Relaxed structures: Ti3Al

One point defect at a time was put into Ti3Al: Al vacancy; Al-on-Ti antisite; N interstitial. The perfect cell has 24 atoms. Its lattice was held, and the atoms relaxed.

A neutral Al vacancy in Ti3Al (P63/mmc), 24-atom cell, relaxed in r2SCAN (VASP):
{"group": "R32", "cell": {"a": 9.961, "c": 13.899}, "sites": [["Al", "6c", 0, 0, 0.3334], ["Al", "9e", 0, 0.3347, 0.5], ["Ti", "9d", 0, 0.4954, 0], ["Ti", "9e", 0, 0.8361, 0.5], ["Ti", "18f", 0, 0.8363, 0.1687], ["Ti", "18f", 0.002, 0.4976, 0.3329]]}

A neutral Al-on-Ti antisite in Ti3Al (P63/mmc), 24-atom cell, relaxed in r2SCAN (VASP):
24
Lattice="5.7507 0 4.6331 -2.8754 4.9803 4.6331 -2.8754 -4.9803 4.6331" pbc="T T T"
Ti -1.475 -0.87 3.467
Ti 1.467 -0.841 3.471
Ti -0.043 1.69 3.486
Ti -1.423 -4.1 5.795
Al -2.892 -1.682 5.79
Al 0 -1.676 5.791
Al 2.892 -1.682 5.793
Ti -1.432 0.836 5.791
Ti 1.432 0.836 5.791
Ti 4.264 0.842 5.792
Ti -2.854 3.296 5.816
Al 0 3.347 5.791
Al -0.015 -3.308 8.109
Ti 2.875 -3.348 8.108
Ti 1.475 -0.87 8.116
Ti -4.267 -0.832 8.108
Ti -1.467 -0.841 8.112
Al -2.861 1.672 8.107
Ti 0.043 1.69 8.097
Al 2.875 1.655 8.108
Ti 1.391 4.149 8.108
Ti -0.021 -1.684 10.4
Ti 1.486 0.842 10.424
Ti -1.452 0.88 10.421

A neutral Al-on-Ti antisite in Ti3Al (P63/mmc), 24-atom cell, relaxed in PBEsol (Quantum ESPRESSO):
24
Lattice="5.6857 0 4.6076 -2.8429 4.924 4.6076 -2.8429 -4.924 4.6076" pbc="T T T"
Ti -1.459 -0.853 3.446
Ti 1.451 -0.825 3.451
Ti -0.041 1.664 3.463
Ti -1.41 -4.067 5.761
Al -2.859 -1.661 5.759
Al 0 -1.653 5.76
Al 2.859 -1.661 5.76
Ti -1.412 0.83 5.758
Ti 1.412 0.83 5.761
Ti 4.219 0.829 5.759
Ti -2.825 3.265 5.786
Al 0 3.306 5.76
Al -0.014 -3.272 8.065
Ti 2.843 -3.316 8.063
Ti 1.459 -0.853 8.073
Ti -4.224 -0.822 8.066
Ti -1.451 -0.825 8.068
Al 2.843 1.639 8.063
Al -2.829 1.652 8.061
Ti 0.041 1.664 8.056
Ti 1.382 4.102 8.061
Ti -0.018 -1.659 10.341
Ti 1.466 0.829 10.367
Ti -1.433 0.857 10.366

A neutral N interstitial in Ti3Al (P63/mmc), 24-atom cell, relaxed in r2SCAN (VASP):
{"group": "R-3", "cell": {"a": 9.961, "c": 13.899}, "sites": [["Al", "18f", 0.0002, 0.667, 0.0826], ["N", "3a", 0, 0, 0], ["Ti", "18f", 0.0006, 0.8315, 0.913], ["Ti", "18f", 0.0014, 0.8312, 0.2506], ["Ti", "18f", 0.002, 0.1708, 0.4173]]}

A neutral N interstitial in Ti3Al (P63/mmc), 24-atom cell, relaxed in PBEsol (Quantum ESPRESSO):
{"group": "R-3", "cell": {"a": 9.848, "c": 13.823}, "sites": [["Al", "18f", 0.0003, 0.6673, 0.0824], ["N", "3a", 0, 0, 0], ["Ti", "18f", 0.0009, 0.8316, 0.913], ["Ti", "18f", 0.0016, 0.8319, 0.2507], ["Ti", "18f", 0.0025, 0.1706, 0.4174]]}
